Relaxed structures: Cr3Si

In Cr3Si, every Cr atom was replaced by V, Fe or Mo. Each began in the structure of Cr3Si, and the atoms and the lattice relaxed within its symmetry.

Fe3Si (Pm-3n), spin-polarized, relaxed in PBEsol (Quantum ESPRESSO):
{"group": "Pm-3n", "cell": {"a": 4.45}, "sites": [["Fe", "6c", 0, 0.5, 0.25], ["Si", "2a", 0, 0, 0]]}

Mo3Si (Pm-3n), held on the lattice of Cr3Si, relaxed in PBEsol (Quantum ESPRESSO):
{"group": "Pm-3n", "cell": {"a": 4.464}, "sites": [["Mo", "6c", 0, 0.5, 0.25], ["Si", "2a", 0, 0, 0]]}
